Relaxed structures: IrNi3Si4

In IrNi3Si4, every Ni atom was replaced by Pd or Pt. Each began in the structure of IrNi3Si4, and the atoms and the lattice relaxed within its symmetry.

IrNi3Si4 (Pm), relaxed in PBE (GPAW):
{"group": "Pm", "cell": {"a": 5.249, "b": 3.381, "c": 5.824, "beta": 90.01}, "sites": [["Ir", "1b", 0.995, 0.5, 0.1895], ["Ni", "1a", 0.0042, 0, 0.8031], ["Ni", "1a", 0.5086, 0, 0.6939], ["Ni", "1b", 0.4938, 0.5, 0.3108], ["Si", "1a", 0.184, 0, 0.4316], ["Si", "1a", 0.6753, 0, 0.0758], ["Si", "1b", 0.3222, 0.5, 0.9108], ["Si", "1b", 0.817, 0.5, 0.5845]]}

IrPt3Si4 (Pm), held on the lattice of IrNi3Si4, relaxed in PBE (GPAW):
{"group": "Pm", "cell": {"a": 5.249, "b": 3.381, "c": 5.824, "beta": 90.01}, "sites": [["Ir", "1b", 0.9903, 0.5, 0.1901], ["Pt", "1a", 0.0095, 0, 0.8104], ["Pt", "1a", 0.5087, 0, 0.6894], ["Pt", "1b", 0.489, 0.5, 0.3114], ["Si", "1a", 0.1641, 0, 0.4182], ["Si", "1a", 0.678, 0, 0.0819], ["Si", "1b", 0.3268, 0.5, 0.9243], ["Si", "1b", 0.8334, 0.5, 0.5742]]}
